Relaxed structures: MgCdZnS3

Biaxial strain was applied to MgCdZnS3 in the (0001) plane. Positive strain is tensile. The atoms and the rest of the lattice relaxed, so that the only stress is the imposed one.

MgCdZnS3 (P3m1), -1.2% biaxial strain in the (0001) plane, relaxed in PBE (VASP):
{"group": "P3m1", "cell": {"a": 3.97, "c": 19.959}, "sites": [["Cd", "1a", 0, 0, 0.5024], ["Cd", "1c", "2/3", "1/3", 0.8364], ["Mg", "1a", 0, 0, 0.0063], ["Mg", "1c", "2/3", "1/3", 0.327], ["S", "1a", 0, 0, 0.1296], ["S", "1a", 0, 0, 0.6304], ["S", "1b", "1/3", "2/3", 0.2851], ["S", "1b", "1/3", "2/3", 0.7846], ["S", "1c", "2/3", "1/3", 0.4499], ["S", "1c", "2/3", "1/3", 0.9641], ["Zn", "1b", "1/3", "2/3", 0.1673], ["Zn", "1b", "1/3", "2/3", 0.667]]}

MgCdZnS3 (P3m1), +1.2% biaxial strain in the (0001) plane, relaxed in PBE (VASP):
{"group": "P3m1", "cell": {"a": 4.066, "c": 19.619}, "sites": [["Cd", "1a", 0, 0, 0.5005], ["Cd", "1c", "2/3", "1/3", 0.8347], ["Mg", "1a", 0, 0, 0.0049], ["Mg", "1c", "2/3", "1/3", 0.3259], ["S", "1a", 0, 0, 0.1306], ["S", "1a", 0, 0, 0.6313], ["S", "1b", "1/3", "2/3", 0.2867], ["S", "1b", "1/3", "2/3", 0.7861], ["S", "1c", "2/3", "1/3", 0.4512], ["S", "1c", "2/3", "1/3", 0.9653], ["Zn", "1b", "1/3", "2/3", 0.1666], ["Zn", "1b", "1/3", "2/3", 0.6661]]}

MgCdZnS3 (P3m1), +2.4% biaxial strain in the (0001) plane, relaxed in PBE (VASP):
{"group": "P3m1", "cell": {"a": 4.114, "c": 19.453}, "sites": [["Cd", "1a", 0, 0, 0.4996], ["Cd", "1c", "2/3", "1/3", 0.8339], ["Mg", "1a", 0, 0, 0.0042], ["Mg", "1c", "2/3", "1/3", 0.3254], ["S", "1a", 0, 0, 0.1311], ["S", "1a", 0, 0, 0.6316], ["S", "1b", "1/3", "2/3", 0.2875], ["S", "1b", "1/3", "2/3", 0.7868], ["S", "1c", "2/3", "1/3", 0.4519], ["S", "1c", "2/3", "1/3", 0.9658], ["Zn", "1b", "1/3", "2/3", 0.1664], ["Zn", "1b", "1/3", "2/3", 0.6657]]}

MgCdZnS3 (P3m1), +2.4% biaxial strain in the (0001) plane, other dimensions held, relaxed in PBE (VASP):
{"group": "P3m1", "cell": {"a": 4.114, "c": 19.788}, "sites": [["Cd", "1a", 0, 0, 0.5003], ["Cd", "1c", "2/3", "1/3", 0.8343], ["Mg", "1a", 0, 0, 0.0047], ["Mg", "1c", "2/3", "1/3", 0.3261], ["S", "1a", 0, 0, 0.1305], ["S", "1a", 0, 0, 0.6312], ["S", "1b", "1/3", "2/3", 0.2868], ["S", "1b", "1/3", "2/3", 0.7863], ["S", "1c", "2/3", "1/3", 0.4515], ["S", "1c", "2/3", "1/3", 0.965], ["Zn", "1b", "1/3", "2/3", 0.1669], ["Zn", "1b", "1/3", "2/3", 0.6665]]}
